Crystal record: Pb2Si6C5Ge3 (P3m1)

This crystal was modelled from Sn2Si6C5Ge3 (P3m1; itself made from SiC by substitution) by replacing Sn by Pb.

The geometry is from rev-vdW-DF2 (VASP, 520 eV cutoff) under symmetry constraints.

Computing times, on virtual CPUs of a shared server
Method | k-points | One run
rev-vdW-DF2 (VASP) | 12×12×1 | not given
r2SCAN (GPAW) | 12×12×1 | 12 min on 8 CPUs
One run is the wall time to compute the 16-atom cell from scratch, at fixed geometry with those k-points, plus any analysis of its bands, orbitals and charges, which differs between methods.

An atom moved by 0.8 Å as the cell relaxed, so its bonds may not be those that it was built with. A machine-learned potential finds that this structure, once disturbed, distorts and gains at least 205 meV per atom. The density of states is a broadened average over interpolated bands, and can be 20% or more from the value at the Fermi level itself. The formation energy's elemental references include diamond-cubic C.

The crystal is trigonal (P3m1). Its primitive cell in fractional coordinates:
a, b, c = 3.206, 3.206, 28.618 Å; α, β, γ = 90°, 90°, 120°
C 0.6667 0.3333 0.1032
C 0.3333 0.6667 0.1909
C 0.3333 0.6667 0.0157
C 0 0 0.9275
C 0.3333 0.6667 0.4946
Si 0.6667 0.3333 0.1701
Si 0.3333 0.6667 0.2576
Si 0.3333 0.6667 0.0824
Si 0 0 0.9946
Si 0.6667 0.3333 0.7698
Si 0.3333 0.6667 0.9067
Ge 0 0 0.314
Ge 0.6667 0.3333 0.6841
Ge 0.3333 0.6667 0.8223
Pb 0 0 0.4449
Pb 0.3333 0.6667 0.5736

Property | rev-vdW-DF2
Formation energy (eV/atom) | 0.352
Volume per atom (Å³) | 15.92
Density of states within 0.4 eV of E_F (states/eV per atom) | 0.26

It has no band gap in rev-vdW-DF2.

In rev-vdW-DF2 it is unstable against its elements.